Relaxed structures: Fe3Si

In Fe3Si, every Si atom was replaced by Ga, Ge or Sb. Each began in the structure of Fe3Si, and the atoms and the lattice relaxed within its symmetry.

Fe3Ge (Pm-3m), spin-polarized, relaxed in PBE (ABINIT):
{"group": "Pm-3m", "cell": {"a": 3.653}, "sites": [["Fe", "3c", 0, 0.5, 0.5], ["Ge", "1a", 0, 0, 0]]}

Fe3Ge (Pm-3m), held on the lattice of Fe3Si, spin-polarized, relaxed in PBE (ABINIT):
{"group": "Pm-3m", "cell": {"a": 3.576}, "sites": [["Fe", "3c", 0, 0.5, 0.5], ["Ge", "1a", 0, 0, 0]]}
